Relaxed structures: LiNbO3

A uniaxial stress strained LiNbO3 along [11-20]. Positive strain is tensile. The atoms and the rest of the lattice relaxed, so that the only stress is the imposed one.

LiNbO3 (R3c), -0.5% uniaxial strain along [11-20], relaxed in PBE:
{"group": "Cc", "cell": {"a": 9.002, "b": 5.164, "c": 5.551, "beta": 122.61}, "sites": [["Li", "4a", 0.0318, 0.2492, 0.8453], ["Nb", "4a", 0.2513, 0.2491, 0.5012], ["O", "4a", 0.1651, 0.0549, 0.6887], ["O", "4a", 0.2896, 0.431, 0.1899], ["O", "4a", 0.484, 0.125, 0.6903]]}

LiNbO3 (R3c), -1% uniaxial strain along [11-20], relaxed in PBE:
{"group": "Cc", "cell": {"a": 9.016, "b": 5.138, "c": 5.553, "beta": 122.54}, "sites": [["Li", "4a", 0.032, 0.2485, 0.8456], ["Nb", "4a", 0.2521, 0.2483, 0.5011], ["O", "4a", 0.1643, 0.0547, 0.6878], ["O", "4a", 0.2897, 0.4304, 0.1902], ["O", "4a", 0.4837, 0.1237, 0.6908]]}

LiNbO3 (R3c), -1.5% uniaxial strain along [11-20], relaxed in PBE:
{"group": "Cc", "cell": {"a": 9.028, "b": 5.112, "c": 5.555, "beta": 122.47}, "sites": [["Li", "4a", 0.0322, 0.2478, 0.8463], ["Nb", "4a", 0.2528, 0.2475, 0.5009], ["O", "4a", 0.1636, 0.0545, 0.6869], ["O", "4a", 0.2898, 0.4297, 0.1902], ["O", "4a", 0.4834, 0.1225, 0.6911]]}

LiNbO3 (R3c), -1.5% uniaxial strain along [11-20], other dimensions held, relaxed in PBE:
{"group": "Cc", "cell": {"a": 8.989, "b": 5.112, "c": 5.55, "beta": 122.68}, "sites": [["Li", "4a", 0.0319, 0.2485, 0.846], ["Nb", "4a", 0.2517, 0.2484, 0.5007], ["O", "4a", 0.1634, 0.0555, 0.6877], ["O", "4a", 0.2907, 0.429, 0.1904], ["O", "4a", 0.4842, 0.1218, 0.6907]]}
